Relaxed structures: Sr2HfRuO6

In Sr2HfRuO6, one Sr atom in 6 was replaced by Na, K or Pb. All runs used one cell of 30 atoms, in which the atoms and the lattice relaxed.

Na substituting for Sr in Sr2HfRuO6 (I4/m), 1 in 6, spin-polarized, relaxed in PBEsol:
{"group": "I-4", "cell": {"a": 5.601, "c": 24.075}, "sites": [["Hf", "2b", 0, 0, 0.5], ["Hf", "4e", 0, 0, 0.1686], ["Na", "2c", 0, 0.5, 0.25], ["O", "4e", 0, 0, 0.0817], ["O", "4e", 0, 0, 0.2525], ["O", "4e", 0, 0, 0.4151], ["O", "8g", 0.2009, 0.7122, 0.0002], ["O", "8g", 0.2035, 0.7152, 0.6656], ["O", "8g", 0.2088, 0.7209, 0.3343], ["Ru", "2a", 0, 0, 0], ["Ru", "4e", 0, 0, 0.3331], ["Sr", "2d", 0, 0.5, 0.75], ["Sr", "4f", 0, 0.5, 0.0855], ["Sr", "4f", 0, 0.5, 0.5844]]}

K substituting for Sr in Sr2HfRuO6 (I4/m), 1 in 6, spin-polarized, relaxed in PBEsol:
{"group": "I-4", "cell": {"a": 5.626, "c": 24.065}, "sites": [["Hf", "2b", 0, 0, 0.5], ["Hf", "4e", 0, 0, 0.1681], ["K", "2c", 0, 0.5, 0.25], ["O", "4e", 0, 0, 0.0813], ["O", "4e", 0, 0, 0.2524], ["O", "4e", 0, 0, 0.4154], ["O", "8g", 0.2017, 0.7131, 0.0002], ["O", "8g", 0.214, 0.7254, 0.6653], ["O", "8g", 0.2225, 0.7341, 0.3363], ["Ru", "2a", 0, 0, 0], ["Ru", "4e", 0, 0, 0.3335], ["Sr", "2d", 0, 0.5, 0.75], ["Sr", "4f", 0, 0.5, 0.0853], ["Sr", "4f", 0, 0.5, 0.5851]]}

Pb substituting for Sr in Sr2HfRuO6 (I4/m), 1 in 6, spin-polarized, relaxed in PBEsol:
{"group": "I-4", "cell": {"a": 5.62, "c": 24.174}, "sites": [["Hf", "2b", 0, 0, 0.5], ["Hf", "4e", 0, 0, 0.1668], ["O", "4e", 0, 0, 0.0818], ["O", "4e", 0, 0, 0.2521], ["O", "4e", 0, 0, 0.4154], ["O", "8g", 0.2029, 0.7132, 0.6659], ["O", "8g", 0.2041, 0.7144, 0.0001], ["O", "8g", 0.2052, 0.7159, 0.3343], ["Pb", "2c", 0, 0.5, 0.25], ["Ru", "2a", 0, 0, 0], ["Ru", "4e", 0, 0, 0.3339], ["Sr", "2d", 0, 0.5, 0.75], ["Sr", "4f", 0, 0.5, 0.0832], ["Sr", "4f", 0, 0.5, 0.5831]]}
